Relaxed structures: BaCrO2

Biaxial strain was applied to BaCrO2 in the (001) plane. Positive strain is tensile. Indices refer to the conventional cell of the ordered crystal (P4/mmm). The atoms and the rest of the lattice relaxed, so that the only stress is the imposed one.

BaCrO2 (P4/mmm), spin-polarized, relaxed in PBE (GPAW):
{"group": "P4/mmm", "cell": {"a": 3.991, "c": 3.927}, "sites": [["Ba", "1d", 0.5, 0.5, 0.5], ["Cr", "1a", 0, 0, 0], ["O", "2f", 0, 0.5, 0]]}

BaCrO2 (P4/mmm), -1% biaxial strain in the (001) plane, spin-polarized, relaxed in PBE (GPAW):
{"group": "P4/mmm", "cell": {"a": 3.952, "c": 3.958}, "sites": [["Ba", "1d", 0.5, 0.5, 0.5], ["Cr", "1a", 0, 0, 0], ["O", "2f", 0, 0.5, 0]]}

BaCrO2 (P4/mmm), -2% biaxial strain in the (001) plane, spin-polarized, relaxed in PBE (GPAW):
{"group": "P4/mmm", "cell": {"a": 3.912, "c": 4.002}, "sites": [["Ba", "1d", 0.5, 0.5, 0.5], ["Cr", "1a", 0, 0, 0], ["O", "2f", 0, 0.5, 0]]}

BaCrO2 (P4/mmm), -3% biaxial strain in the (001) plane, spin-polarized, relaxed in PBE (GPAW):
{"group": "P4/mmm", "cell": {"a": 3.872, "c": 4.047}, "sites": [["Ba", "1d", 0.5, 0.5, 0.5], ["Cr", "1a", 0, 0, 0], ["O", "2f", 0, 0.5, 0]]}

BaCrO2 (P4/mmm), -3% biaxial strain in the (001) plane, other dimensions held, spin-polarized, relaxed in PBE (GPAW):
{"group": "P4/mmm", "cell": {"a": 3.872, "c": 3.927}, "sites": [["Ba", "1d", 0.5, 0.5, 0.5], ["Cr", "1a", 0, 0, 0], ["O", "2f", 0, 0.5, 0]]}
